Crystal record: WRu2Ir (P-6m2)

This crystal was derived from MoRu2Ir (P-6m2; itself made from Ru by substitution) by replacing Mo by W.

How was it computed?
The DFT code relaxed the cell in PBEsol, with the DFT code's soft PAW datasets, plane waves to 420 eV, Gaussian smearing of 0.1 eV. A copy was also relaxed with the machine-learned potential PET-OMAD-S.

Computing times, on virtual CPUs of a shared Intel Xeon (Granite Rapids) server
Method | k-points | One run
PBEsol | 17×17×5 | 47 s on 1 CPU
r2SCAN | 17×17×5 | 63 s on 1 CPU
PET-OMAD-S | n/a | under 1 s on 1 CPU
One run is the wall time to compute the 4-atom cell from scratch, at fixed geometry with those k-points, plus any analysis of its bands, orbitals and charges, which differs between methods.

The plasma energy is the unscreened one, from the bands' slopes on the Fermi surface, which was sampled on a fine grid of its own, and not on the k-mesh. It is not the plasmon's energy, which is shifted by transitions between bands. Among metals that have been measured, Drude fits to optical data mostly come within 10% of such values for simple and noble metals. They are up to about 40% lower for transition metals and their compounds, and lower still for strongly correlated ones. The mean over directions is a root mean square. Spin-orbit coupling can matter with Ir and W: in tests on metals with 5d elements, it lowered the plasma energy by 5% typically and 17% at most. The resistivity is only the part that phonons cause in a perfect, ordered crystal, by the Boltzmann equation with harmonic phonons and no thermal expansion. In tests, half of 39 compounds measured 1.2 to 2 times PBEsol's, in part from their defects. A third measured more, carbides often several times as much, and a few somewhat less. Spin-orbit coupling is left out, and can matter with Ir or W: in tests with Ta, W, Re, Ir and Pt, leaving it out put the resistivity 4 to 36% low. The mean over directions is the inverse of the mean conductivity, and is near a polycrystal's value.

Where are the atoms?
The crystal is hexagonal (P-6m2). Its primitive cell in fractional coordinates:
a, b, c = 2.733, 2.733, 8.718 Å; α, β, γ = 90°, 90°, 120°
W 0.6667 0.3333 0.5
Ru 0.3333 0.6667 0.7516
Ru 0.3333 0.6667 0.2484
Ir 0.6667 0.3333 0

What does the calculation predict?
Property | PBEsol | PET-OMAD-S
Formation energy (eV/atom) | 0.013 | 0.007
Volume per atom (Å³) | 14.10 | 14.08
Resistivity from phonons at 300 K (mean over directions), in μΩ cm | 14.5 | n/a
Drude plasma energy (mean over directions), in eV | 6.82 | n/a

It has no band gap in PBEsol, and the states at the Fermi level are mainly Ru d and Ir d.

What is known of its stability?
At 0 K, PBEsol finds no imaginary vibration in a supercell of 128 atoms.